Relaxed structures: Ba2SrInO

In Ba2SrInO, one Ba atom in 12 was replaced by Rb, Y or Zr. All runs used one cell of 30 atoms, in which the atoms and the lattice relaxed.

Ba2SrInO (P4/mmm), relaxed in HSE06:
{"group": "P4/mmm", "cell": {"a": 5.637, "c": 5.03}, "sites": [["Ba", "2e", 0, 0.5, 0.5], ["In", "1c", 0.5, 0.5, 0], ["O", "1b", 0, 0, 0.5], ["Sr", "1a", 0, 0, 0]]}

Rb substituting for Ba in Ba2SrInO (P4/mmm), 1 in 12, relaxed in r2SCAN:
{"group": "Fmmm", "cell": {"a": 11.207, "b": 11.247, "c": 30.338}, "sites": [["Ba", "4b", 0, 0, 0.5], ["Ba", "8e", 0.25, 0.25, 0], ["Ba", "8i", 0, 0, 0.167], ["Ba", "8i", 0, 0, 0.334], ["Ba", "16j", 0.25, 0.25, 0.1664], ["In", "8d", 0.25, 0, 0.25], ["In", "16n", 0.2468, 0, 0.4136], ["O", "8h", 0, 0.2372, 0.5], ["O", "16m", 0, 0.2493, 0.1666], ["Rb", "4a", 0, 0, 0], ["Sr", "8c", 0, 0.25, 0.25], ["Sr", "16m", 0, 0.2458, 0.0823]]}

Rb substituting for Ba in Ba2SrInO (P4/mmm), 1 in 12, relaxed in PBEsol:
{"group": "Fmmm", "cell": {"a": 10.988, "b": 11.04, "c": 30.1}, "sites": [["Ba", "4b", 0, 0, 0.5], ["Ba", "8e", 0.25, 0.25, 0], ["Ba", "8i", 0, 0, 0.1669], ["Ba", "8i", 0, 0, 0.3338], ["Ba", "16j", 0.25, 0.25, 0.1665], ["In", "8d", 0.25, 0, 0.25], ["In", "16n", 0.2458, 0, 0.4139], ["O", "8h", 0, 0.2376, 0.5], ["O", "16m", 0, 0.2492, 0.1666], ["Rb", "4a", 0, 0, 0], ["Sr", "8c", 0, 0.25, 0.25], ["Sr", "16m", 0, 0.2461, 0.0824]]}

Rb substituting for Ba in Ba2SrInO (P4/mmm), 1 in 12, relaxed in HSE06:
{"group": "Fmmm", "cell": {"a": 11.314, "b": 11.34, "c": 30.028}, "sites": [["Ba", "4b", 0, 0, 0.5], ["Ba", "8e", 0.25, 0.25, 0], ["Ba", "8i", 0, 0, 0.1672], ["Ba", "8i", 0, 0, 0.3341], ["Ba", "16j", 0.25, 0.25, 0.1663], ["In", "8d", 0.25, 0, 0.25], ["In", "16n", 0.2477, 0, 0.4132], ["O", "8h", 0, 0.2351, 0.5], ["O", "16m", 0, 0.2496, 0.1666], ["Rb", "4a", 0, 0, 0], ["Sr", "8c", 0, 0.25, 0.25], ["Sr", "16m", 0, 0.246, 0.0824]]}

Y substituting for Ba in Ba2SrInO (P4/mmm), 1 in 12, relaxed in r2SCAN:
{"group": "Fmmm", "cell": {"a": 11.004, "b": 11.01, "c": 30.776}, "sites": [["Ba", "4b", 0, 0, 0.5], ["Ba", "8e", 0.25, 0.25, 0], ["Ba", "8i", 0, 0, 0.1695], ["Ba", "8i", 0, 0, 0.3387], ["Ba", "16j", 0.25, 0.25, 0.1666], ["In", "8d", 0.25, 0, 0.25], ["In", "16n", 0.2449, 0, 0.0783], ["O", "8h", 0, 0.2073, 0], ["O", "16m", 0, 0.2479, 0.1658], ["Sr", "8c", 0, 0.25, 0.25], ["Sr", "16m", 0, 0.2307, 0.0828], ["Y", "4a", 0, 0, 0]]}

Y substituting for Ba in Ba2SrInO (P4/mmm), 1 in 12, relaxed in PBEsol:
{"group": "Fmmm", "cell": {"a": 10.824, "b": 10.834, "c": 30.42}, "sites": [["Ba", "4a", 0, 0, 0], ["Ba", "8e", 0.25, 0.25, 0], ["Ba", "8i", 0, 0, 0.1615], ["Ba", "8i", 0, 0, 0.3308], ["Ba", "16j", 0.25, 0.25, 0.1666], ["In", "8c", 0, 0.25, 0.25], ["In", "16m", 0, 0.245, 0.4213], ["O", "8g", 0.2086, 0, 0.5], ["O", "16n", 0.2484, 0, 0.334], ["Sr", "8d", 0.25, 0, 0.25], ["Sr", "16n", 0.2322, 0, 0.4172], ["Y", "4b", 0, 0, 0.5]]}

Y substituting for Ba in Ba2SrInO (P4/mmm), 1 in 12, relaxed in HSE06:
{"group": "Fmmm", "cell": {"a": 11.077, "b": 11.124, "c": 30.464}, "sites": [["Ba", "4b", 0, 0, 0.5], ["Ba", "8e", 0.25, 0.25, 0], ["Ba", "8i", 0, 0, 0.1694], ["Ba", "8i", 0, 0, 0.3386], ["Ba", "16j", 0.25, 0.25, 0.1666], ["In", "8d", 0.25, 0, 0.25], ["In", "16n", 0.2459, 0, 0.0768], ["O", "8h", 0, 0.2037, 0], ["O", "16m", 0, 0.2473, 0.1656], ["Sr", "8c", 0, 0.25, 0.25], ["Sr", "16m", 0, 0.2316, 0.0827], ["Y", "4a", 0, 0, 0]]}

Zr substituting for Ba in Ba2SrInO (P4/mmm), 1 in 12, relaxed in r2SCAN:
{"group": "Fmmm", "cell": {"a": 10.891, "b": 11.029, "c": 30.864}, "sites": [["Ba", "4b", 0, 0, 0.5], ["Ba", "8e", 0.25, 0.25, 0], ["Ba", "8i", 0, 0, 0.1714], ["Ba", "8i", 0, 0, 0.3413], ["Ba", "16j", 0.25, 0.25, 0.1665], ["In", "8d", 0.25, 0, 0.25], ["In", "16n", 0.2408, 0, 0.077], ["O", "8h", 0, 0.1895, 0], ["O", "16m", 0, 0.2472, 0.1654], ["Sr", "8c", 0, 0.25, 0.25], ["Sr", "16m", 0, 0.2207, 0.0833], ["Zr", "4a", 0, 0, 0]]}

Zr substituting for Ba in Ba2SrInO (P4/mmm), 1 in 12, relaxed in PBEsol:
{"group": "Fmmm", "cell": {"a": 10.742, "b": 10.847, "c": 30.441}, "sites": [["Ba", "4b", 0, 0, 0.5], ["Ba", "8e", 0.25, 0.25, 0], ["Ba", "8i", 0, 0, 0.1708], ["Ba", "8i", 0, 0, 0.3409], ["Ba", "16j", 0.25, 0.25, 0.1665], ["In", "8d", 0.25, 0, 0.25], ["In", "16n", 0.2405, 0, 0.077], ["O", "8h", 0, 0.1913, 0], ["O", "16m", 0, 0.248, 0.1655], ["Sr", "8c", 0, 0.25, 0.25], ["Sr", "16m", 0, 0.2234, 0.0831], ["Zr", "4a", 0, 0, 0]]}

Zr substituting for Ba in Ba2SrInO (P4/mmm), 1 in 12, relaxed in r2SCAN+SOC:
{"group": "Fmmm", "cell": {"a": 10.887, "b": 11.018, "c": 30.89}, "sites": [["Ba", "4b", 0, 0, 0.5], ["Ba", "8e", 0.25, 0.25, 0], ["Ba", "8i", 0, 0, 0.1714], ["Ba", "8i", 0, 0, 0.3413], ["Ba", "16j", 0.25, 0.25, 0.1665], ["In", "8d", 0.25, 0, 0.25], ["In", "16n", 0.2408, 0, 0.077], ["O", "8h", 0, 0.1897, 0], ["O", "16m", 0, 0.2472, 0.1654], ["Sr", "8c", 0, 0.25, 0.25], ["Sr", "16m", 0, 0.2207, 0.0833], ["Zr", "4a", 0, 0, 0]]}

Zr substituting for Ba in Ba2SrInO (P4/mmm), 1 in 12, relaxed in HSE06:
{"group": "Fmmm", "cell": {"a": 10.904, "b": 11.101, "c": 30.763}, "sites": [["Ba", "4b", 0, 0, 0.5], ["Ba", "8e", 0.25, 0.25, 0], ["Ba", "8i", 0, 0, 0.1716], ["Ba", "8i", 0, 0, 0.3415], ["Ba", "16j", 0.25, 0.25, 0.1665], ["In", "8d", 0.25, 0, 0.25], ["In", "16n", 0.2408, 0, 0.0763], ["O", "8h", 0, 0.1865, 0], ["O", "16m", 0, 0.2465, 0.1652], ["Sr", "8c", 0, 0.25, 0.25], ["Sr", "16m", 0, 0.2206, 0.0834], ["Zr", "4a", 0, 0, 0]]}
